Crystal record: Sc2LaSi6 (P6/mmm)

Sc2LaSi6 was modelled from Ca2LaSi6 (P6/mmm) by replacing Ca by Sc.

Method
The geometry is from PBEsol (our DFT code, 420 eV cutoff) under symmetry constraints. Single-point runs followed with the hybrid HSE06 (our DFT code). Values from the machine-learned potential PET-OMat-S and r2SCAN (our DFT code) follow a separate relaxation.

Computing times, on virtual CPUs of a shared AMD EPYC server
Method | k-points | One run
PBEsol (our DFT code) | 5×5×8 | 20 s on 1 CPU
r2SCAN (our DFT code) | 5×5×8 | 34 s on 1 CPU
OFR2 (VASP) | 5×5×8 | not given
HSE06 (our DFT code) | 5×5×8 | 35 s on 4 CPUs
PET-OMat-S | n/a | under 1 s on 1 CPU
One run is the wall time to compute the 9-atom cell from scratch, at fixed geometry with those k-points, plus any analysis of its bands, orbitals and charges, which differs between methods.

HSE06 tends to make a metal's bands too wide and its moments too large, so a GGA is often nearer to measurement. The density of states is a broadened average over interpolated bands, and can be 20% or more from the value at the Fermi level itself.

Structure
Hexagonal, P6/mmm (No. 191), with a = 7.056 Å, c = 3.755 Å
Si 6k (0, 0.3399, 1/2)
Sc 2c (1/3, 2/3, 0)
La 1a (0, 0, 0)

Properties
Property | PBEsol | HSE06 | PET-OMat-S | r2SCAN
Formation energy (eV/atom) | −0.509 | n/a | −0.433 | −0.439
Volume per atom (Å³) | 17.99 | n/a | 18.66 | 18.54
Bulk modulus (GPa) | 91 | n/a | 81 | n/a
Density of states at E_F (states/eV per atom) | 0.50 | 0.38 | n/a | 0.47
Shear modulus (GPa) | 30 | n/a | 15 | n/a
Debye temperature from elasticity (K) | 346 | n/a | 249 | n/a
Highest phonon at Γ (cm⁻¹) | 507 | n/a | 468 | n/a

It has no band gap in PBEsol, and the states at the Fermi level are mainly Si p and Sc d. It has none in HSE06 either.

Stability
At 0 K, PBEsol finds no imaginary vibration in a supercell of 108 atoms, though r2SCAN finds an imaginary vibration in a supercell of 864 atoms, which may only come from too few k-points.